Relaxed structures: MgScIrCu

In MgScIrCu, every Ir atom was replaced by Ru, Pd or Au. Each began in the structure of MgScIrCu, and the atoms and the lattice relaxed within its symmetry.

MgScIrCu (F-43m), relaxed in BEEF-vdW (VASP):
{"group": "F-43m", "cell": {"a": 6.403}, "sites": [["Cu", "4d", 0.25, 0.25, 0.75], ["Ir", "4c", 0.25, 0.25, 0.25], ["Mg", "4b", 0, 0, 0.5], ["Sc", "4a", 0, 0, 0]]}

MgScIrCu (F-43m), relaxed in revTPSS (VASP):
{"group": "F-43m", "cell": {"a": 6.312}, "sites": [["Cu", "4d", 0.25, 0.25, 0.75], ["Ir", "4c", 0.25, 0.25, 0.25], ["Mg", "4b", 0, 0, 0.5], ["Sc", "4a", 0, 0, 0]]}

MgScIrCu (F-43m), relaxed in HSE12s (our DFT code):
{"group": "F-43m", "cell": {"a": 6.353}, "sites": [["Cu", "4d", 0.25, 0.25, 0.75], ["Ir", "4c", 0.25, 0.25, 0.25], ["Mg", "4b", 0, 0, 0.5], ["Sc", "4a", 0, 0, 0]]}

MgScIrCu (F-43m), relaxed in HSE06 (our DFT code):
{"group": "F-43m", "cell": {"a": 6.351}, "sites": [["Cu", "4d", 0.25, 0.25, 0.75], ["Ir", "4c", 0.25, 0.25, 0.25], ["Mg", "4b", 0, 0, 0.5], ["Sc", "4a", 0, 0, 0]]}

MgScIrCu (F-43m), relaxed in vdW-DF (SIESTA):
{"group": "F-43m", "cell": {"a": 6.436}, "sites": [["Cu", "4d", 0.25, 0.25, 0.75], ["Ir", "4c", 0.25, 0.25, 0.25], ["Mg", "4b", 0, 0, 0.5], ["Sc", "4a", 0, 0, 0]]}

MgScRuCu (F-43m), relaxed in PBEsol (our DFT code):
{"group": "F-43m", "cell": {"a": 6.272}, "sites": [["Cu", "4d", 0.25, 0.25, 0.75], ["Mg", "4b", 0, 0, 0.5], ["Ru", "4c", 0.25, 0.25, 0.25], ["Sc", "4a", 0, 0, 0]]}

MgScRuCu (F-43m), relaxed in BEEF-vdW (VASP):
{"group": "F-43m", "cell": {"a": 6.386}, "sites": [["Cu", "4d", 0.25, 0.25, 0.75], ["Mg", "4b", 0, 0, 0.5], ["Ru", "4c", 0.25, 0.25, 0.25], ["Sc", "4a", 0, 0, 0]]}

MgScRuCu (F-43m), relaxed in LDA (Quantum ESPRESSO):
{"group": "F-43m", "cell": {"a": 6.193}, "sites": [["Cu", "4d", 0.25, 0.25, 0.75], ["Mg", "4b", 0, 0, 0.5], ["Ru", "4c", 0.25, 0.25, 0.25], ["Sc", "4a", 0, 0, 0]]}

MgScRuCu (F-43m), relaxed in revTPSS (VASP):
{"group": "F-43m", "cell": {"a": 6.293}, "sites": [["Cu", "4d", 0.25, 0.25, 0.75], ["Mg", "4b", 0, 0, 0.5], ["Ru", "4c", 0.25, 0.25, 0.25], ["Sc", "4a", 0, 0, 0]]}

MgScRuCu (F-43m), relaxed in HSE12s (our DFT code):
{"group": "F-43m", "cell": {"a": 6.326}, "sites": [["Cu", "4d", 0.25, 0.25, 0.75], ["Mg", "4b", 0, 0, 0.5], ["Ru", "4c", 0.25, 0.25, 0.25], ["Sc", "4a", 0, 0, 0]]}

MgScRuCu (F-43m), relaxed in HSE06 (our DFT code):
{"group": "F-43m", "cell": {"a": 6.325}, "sites": [["Cu", "4d", 0.25, 0.25, 0.75], ["Mg", "4b", 0, 0, 0.5], ["Ru", "4c", 0.25, 0.25, 0.25], ["Sc", "4a", 0, 0, 0]]}

MgScPdCu (F-43m), relaxed in PBEsol (our DFT code):
{"group": "F-43m", "cell": {"a": 6.374}, "sites": [["Cu", "4d", 0.25, 0.25, 0.75], ["Mg", "4b", 0, 0, 0.5], ["Pd", "4c", 0.25, 0.25, 0.25], ["Sc", "4a", 0, 0, 0]]}

MgScPdCu (F-43m), relaxed in BEEF-vdW (VASP):
{"group": "F-43m", "cell": {"a": 6.506}, "sites": [["Cu", "4d", 0.25, 0.25, 0.75], ["Mg", "4b", 0, 0, 0.5], ["Pd", "4c", 0.25, 0.25, 0.25], ["Sc", "4a", 0, 0, 0]]}

MgScPdCu (F-43m), relaxed in LDA (Quantum ESPRESSO):
{"group": "F-43m", "cell": {"a": 6.287}, "sites": [["Cu", "4d", 0.25, 0.25, 0.75], ["Mg", "4b", 0, 0, 0.5], ["Pd", "4c", 0.25, 0.25, 0.25], ["Sc", "4a", 0, 0, 0]]}

MgScPdCu (F-43m), relaxed in revTPSS (VASP):
{"group": "F-43m", "cell": {"a": 6.394}, "sites": [["Cu", "4d", 0.25, 0.25, 0.75], ["Mg", "4b", 0, 0, 0.5], ["Pd", "4c", 0.25, 0.25, 0.25], ["Sc", "4a", 0, 0, 0]]}

MgScPdCu (F-43m), relaxed in HSE12s (our DFT code):
{"group": "F-43m", "cell": {"a": 6.471}, "sites": [["Cu", "4d", 0.25, 0.25, 0.75], ["Mg", "4b", 0, 0, 0.5], ["Pd", "4c", 0.25, 0.25, 0.25], ["Sc", "4a", 0, 0, 0]]}

MgScPdCu (F-43m), relaxed in HSE06 (our DFT code):
{"group": "F-43m", "cell": {"a": 6.458}, "sites": [["Cu", "4d", 0.25, 0.25, 0.75], ["Mg", "4b", 0, 0, 0.5], ["Pd", "4c", 0.25, 0.25, 0.25], ["Sc", "4a", 0, 0, 0]]}

MgScAuCu (F-43m), relaxed in PBEsol (our DFT code):
{"group": "F-43m", "cell": {"a": 6.466}, "sites": [["Au", "4c", 0.25, 0.25, 0.25], ["Cu", "4d", 0.25, 0.25, 0.75], ["Mg", "4b", 0, 0, 0.5], ["Sc", "4a", 0, 0, 0]]}

MgScAuCu (F-43m), relaxed in BEEF-vdW (VASP):
{"group": "F-43m", "cell": {"a": 6.601}, "sites": [["Au", "4c", 0.25, 0.25, 0.25], ["Cu", "4d", 0.25, 0.25, 0.75], ["Mg", "4b", 0, 0, 0.5], ["Sc", "4a", 0, 0, 0]]}

MgScAuCu (F-43m), relaxed in LDA (Quantum ESPRESSO):
{"group": "F-43m", "cell": {"a": 6.38}, "sites": [["Au", "4c", 0.25, 0.25, 0.25], ["Cu", "4d", 0.25, 0.25, 0.75], ["Mg", "4b", 0, 0, 0.5], ["Sc", "4a", 0, 0, 0]]}

MgScAuCu (F-43m), relaxed in revTPSS (VASP):
{"group": "F-43m", "cell": {"a": 6.484}, "sites": [["Au", "4c", 0.25, 0.25, 0.25], ["Cu", "4d", 0.25, 0.25, 0.75], ["Mg", "4b", 0, 0, 0.5], ["Sc", "4a", 0, 0, 0]]}

MgScAuCu (F-43m), relaxed in HSE12s (our DFT code):
{"group": "F-43m", "cell": {"a": 6.56}, "sites": [["Au", "4c", 0.25, 0.25, 0.25], ["Cu", "4d", 0.25, 0.25, 0.75], ["Mg", "4b", 0, 0, 0.5], ["Sc", "4a", 0, 0, 0]]}

MgScAuCu (F-43m), relaxed in HSE06 (our DFT code):
{"group": "F-43m", "cell": {"a": 6.546}, "sites": [["Au", "4c", 0.25, 0.25, 0.25], ["Cu", "4d", 0.25, 0.25, 0.75], ["Mg", "4b", 0, 0, 0.5], ["Sc", "4a", 0, 0, 0]]}

MgScAuCu (F-43m), relaxed in vdW-DF (SIESTA):
{"group": "F-43m", "cell": {"a": 6.619}, "sites": [["Au", "4c", 0.25, 0.25, 0.25], ["Cu", "4d", 0.25, 0.25, 0.75], ["Mg", "4b", 0, 0, 0.5], ["Sc", "4a", 0, 0, 0]]}

MgScAuCu (F-43m), held on the lattice of MgScIrCu, relaxed in r2SCAN (our DFT code):
{"group": "F-43m", "cell": {"a": 6.328}, "sites": [["Au", "4c", 0.25, 0.25, 0.25], ["Cu", "4d", 0.25, 0.25, 0.75], ["Mg", "4b", 0, 0, 0.5], ["Sc", "4a", 0, 0, 0]]}

MgScAuCu (F-43m), held on the lattice of MgScIrCu, relaxed in PBEsol (our DFT code):
{"group": "F-43m", "cell": {"a": 6.294}, "sites": [["Au", "4c", 0.25, 0.25, 0.25], ["Cu", "4d", 0.25, 0.25, 0.75], ["Mg", "4b", 0, 0, 0.5], ["Sc", "4a", 0, 0, 0]]}

MgScAuCu (F-43m), held on the lattice of MgScIrCu, relaxed in BEEF-vdW (VASP):
{"group": "F-43m", "cell": {"a": 6.403}, "sites": [["Au", "4c", 0.25, 0.25, 0.25], ["Cu", "4d", 0.25, 0.25, 0.75], ["Mg", "4b", 0, 0, 0.5], ["Sc", "4a", 0, 0, 0]]}

MgScAuCu (F-43m), held on the lattice of MgScIrCu, relaxed in LDA (Quantum ESPRESSO):
{"group": "F-43m", "cell": {"a": 6.219}, "sites": [["Au", "4c", 0.25, 0.25, 0.25], ["Cu", "4d", 0.25, 0.25, 0.75], ["Mg", "4b", 0, 0, 0.5], ["Sc", "4a", 0, 0, 0]]}

MgScAuCu (F-43m), held on the lattice of MgScIrCu, relaxed in revTPSS (VASP):
{"group": "F-43m", "cell": {"a": 6.312}, "sites": [["Au", "4c", 0.25, 0.25, 0.25], ["Cu", "4d", 0.25, 0.25, 0.75], ["Mg", "4b", 0, 0, 0.5], ["Sc", "4a", 0, 0, 0]]}

MgScAuCu (F-43m), held on the lattice of MgScIrCu, relaxed in HSE12s (our DFT code):
{"group": "F-43m", "cell": {"a": 6.353}, "sites": [["Au", "4c", 0.25, 0.25, 0.25], ["Cu", "4d", 0.25, 0.25, 0.75], ["Mg", "4b", 0, 0, 0.5], ["Sc", "4a", 0, 0, 0]]}

MgScAuCu (F-43m), held on the lattice of MgScIrCu, relaxed in HSE06 (our DFT code):
{"group": "F-43m", "cell": {"a": 6.351}, "sites": [["Au", "4c", 0.25, 0.25, 0.25], ["Cu", "4d", 0.25, 0.25, 0.75], ["Mg", "4b", 0, 0, 0.5], ["Sc", "4a", 0, 0, 0]]}
